Crystal record: Sc4BBi2 (I4/mmm)

The starting structure is a calculated one from the Alexandria database (agm001083336).

How was it computed?
Our DFT code relaxed the cell in r2SCAN, with our DFT code's soft PAW datasets, plane waves to 500 eV, Gaussian smearing of 0.1 eV. That geometry also served for the hybrid HSE06 (our DFT code) and the hybrid HISS+SOC (our DFT code). A copy was also relaxed with PBEsol (our DFT code).

Computing times, on virtual CPUs of a shared AMD EPYC server
Method | k-points | One run
r2SCAN (our DFT code) | 8×8×8 | 56 s on 1 CPU
r2SCAN (VASP) | 8×8×8 | not given
PBEsol (our DFT code) | 8×8×8 | 29 s on 1 CPU
r2SCAN+SOC (our DFT code) | 8×8×8 | 50 s on 2 CPUs
HSE06 (our DFT code) | 8×8×8 | 76 s on 8 CPUs
HISS+SOC (our DFT code) | 8×8×8 | 6.3 min on 16 CPUs
One run is the wall time to compute the 7-atom cell from scratch, at fixed geometry with those k-points, plus any analysis of its bands, orbitals and charges, which differs between methods.

HSE06 tends to make a metal's bands too wide and its moments too large, so a GGA is often nearer to measurement. HISS+SOC tends to make a metal's bands too wide and its moments too large, so a GGA is often nearer to measurement. HISS is a doubly range-separated hybrid on PBE, with exact exchange only at middle range. The density of states is a broadened average over interpolated bands, and can be 20% or more from the value at the Fermi level itself.

Where are the atoms?
{"space_group": "I4/mmm (No. 139)", "abc_angstrom": [4.606, 4.606, 15.102], "angles": [90, 90, 90], "sites": [["B", "2a", 0, 0, 0], ["Sc", "4c", 0, 0.5, 0], ["Sc", "4e", 0, 0, 0.154], ["Bi", "4e", 0, 0, 0.3551]]}

What does the calculation predict?
Property | Method and value
Formation energy (eV/atom) | r2SCAN gives −0.754, PBEsol gives −0.670
Volume per atom (Å³) | r2SCAN gives 22.89, PBEsol gives 22.19
Bulk modulus (GPa) | PBEsol gives 71
Density of states at E_F (states/eV per atom) | r2SCAN gives 0.67, HSE06 gives 0.58, PBEsol gives 0.69, HISS+SOC gives 0.59
Shear modulus (GPa) | PBEsol gives 37
Debye temperature from elasticity (K) | PBEsol gives 282
Highest phonon at Γ (cm⁻¹) | PBEsol gives 570

It has no band gap in r2SCAN, and the states at the Fermi level are mainly Sc d. It has none in HSE06 or HISS+SOC either. r2SCAN-L in the program VASP has no result, as it failed a test of convergence.

What is known of its stability?
At 0 K, PBEsol finds no imaginary vibration at the zone centre.